Computed properties of InFe2Co9N3 (P-3m1)

This crystal was derived from FeCo3N (Pm-3m) by replacing 33.3% of the Fe by In in an ordered pattern.

How was it computed?
Structure relaxed by r2SCAN in the program VASP. Also run on that structure: N12 (VASP). Relaxed separately: PBEsol (VASP) and the machine-learned potential MACE-MPA-0.

Computing times, on virtual CPUs of a shared Intel Xeon server
Method | k-points | One run
r2SCAN (VASP) | 7×7×5 | not given
r2SCAN (GPAW) | 7×7×5 | 14 min on 8 CPUs
PBEsol (VASP) | 7×7×5 | not given
N12 (VASP) | 7×7×5 | not given
MACE-MPA-0 | n/a | under 1 s on 1 CPU
PBEsol+DMFT (w2dynamics) | 8×8×6 | not given
One run is the wall time to compute the 15-atom cell from scratch, at fixed geometry with those k-points, plus any analysis of its bands, orbitals and charges, which differs between methods. DMFT's k-points and times are for primitive cells, which can have fewer atoms, and one run covers its bands and all the iterations of its loop.

r2SCAN tends to overstate a metal's moments. N12 is a nonseparable gradient functional of the Minnesota family, fitted to molecules and solids. The density of states is a broadened average over interpolated bands, and can be 20% or more from the value at the Fermi level itself. The spins were started parallel, and another order may lie lower.

Where are the atoms?
Trigonal, P-3m1 (No. 164), with a = 5.323 Å, c = 6.481 Å
N 2d (1/3, 2/3, 0.167), 1b (0, 0, 1/2)
In 1a (0, 0, 0)
Fe 2d (2/3, 1/3, 0.335)
Co 3e (0, 1/2, 0), 6i (0.1717, 0.3434, 0.343)

What is known of its stability?
At 0 K, MACE-MPA-0 finds no imaginary vibration in a supercell of 60 atoms.

What does the calculation predict?
Property | r2SCAN | PBEsol | MACE-MPA-0 | N12
Formation energy (eV/atom) | −0.044 | −0.101 | 0.041 | n/a
Spin moment per atom (μB) | 1.30 | 1.13 | n/a | 1.14
Volume per atom (Å³) | 10.60 | 10.29 | 10.64 | n/a
Bulk modulus (GPa) | n/a | n/a | 203 | n/a
Density of states within 0.4 eV of E_F (states/eV per atom) | 0.55 | 0.85 | n/a | 0.96

It has no band gap in r2SCAN, and the states at the Fermi level are mainly Co d. Dynamical mean-field theory (PBEsol+DMFT in w2dynamics; U = 8.1 eV and J = 0.88 eV on Co d; U = 7.2 eV and J = 0.82 eV on Fe d; a static U of 6 eV on N p) describes the paramagnet at 600 K. Such results depend on U and J, and some true Mott insulators stay metals. The paramagnet is a bad metal, in which d electrons of Fe scatter too strongly to form quasiparticles, so it has no mass enhancement. It has unscreened d moments of up to 2.9 μB.